ScHfNi4Al2 (P-6m2)

ScHfNi4Al2 was built from ScZrNi4Al2 (P-6m2) by replacing Zr by Hf.

We optimised the atoms and lattice with plane-wave r2SCAN in our DFT code, keeping the symmetry. We then ran RPA@r2SCAN (VASP) on the result. For comparison we relaxed it with the hybrid HSE06 (our DFT code) and PBEsol (our DFT code).

Computing times, on virtual CPUs of a shared AMD EPYC server
Method | k-points | One run
r2SCAN (our DFT code) | 11×11×5 | 72 s on 1 CPU
PBEsol (our DFT code) | 11×11×5 | 49 s on 1 CPU
TM (VASP) | 11×11×5 | not given
r2SCAN (our DFT code, second run) | 11×11×5 | 43 s on 1 CPU
HSE06 (our DFT code) | 9×9×4 | 89 s on 6 CPUs
HSEsol (our DFT code) | 9×9×4 | 2.3 min on 6 CPUs
RPA@r2SCAN (VASP) | n/a | not given
One run is the wall time to compute the 8-atom cell from scratch, at fixed geometry with those k-points, plus any analysis of its bands, orbitals and charges, which differs between methods. The RPA's time for a cell covers about twenty starts of its program, on the primitive cell and several k-meshes, which count as one run.

The properties listed below are for a state with no moment on Ni. The RPA's numerical error is about 5 meV per atom in a crystal with a clear gap and 15 in one without, or at times three times that, so it doesn't resolve smaller differences. Its formation energies count from magnetic elements whose own energies can be 0.1 to 0.2 eV per atom off. HSE06 tends to make a metal's bands too wide and its moments too large, so a GGA is often nearer to measurement. The density of states is a broadened average over interpolated bands, and can be 20% or more from the value at the Fermi level itself.

The crystal is hexagonal (P-6m2). Its primitive cell in POSCAR format:
ScHfNi4Al2
1.0
4.0497 0 0
-2.0249 3.5072 0
0 0 8.05
Al Sc Ni Hf
2 1 4 1
Direct
0.6667 0.3333 0.2484
0.6667 0.3333 0.7516
0 0 0
0 0 0.3368
0 0 0.6632
0.3333 0.6667 0.1703
0.3333 0.6667 0.8297
0.3333 0.6667 0.5

Formation energy (eV/atom): r2SCAN gives −0.620, HSE06 gives −0.643, PBEsol gives −0.626, RPA@r2SCAN gives −0.568
Volume per atom (Å³): r2SCAN gives 14.29, HSE06 gives 14.33, PBEsol gives 14.09
Bulk modulus (GPa): r2SCAN gives 146, HSE06 gives 143, PBEsol gives 148
Density of states at E_F (states/eV per atom): r2SCAN gives 0.70, HSE06 gives 0.56, PBEsol gives 0.73
Shear modulus (GPa): r2SCAN gives 58, HSE06 gives 50, PBEsol gives 58
Debye temperature from elasticity (K): r2SCAN gives 385, HSE06 gives 358, PBEsol gives 383

It has no band gap in r2SCAN. It has none in HSE06 or HSEsol either.

At 0 K, PBEsol finds no imaginary vibration at the zone centre.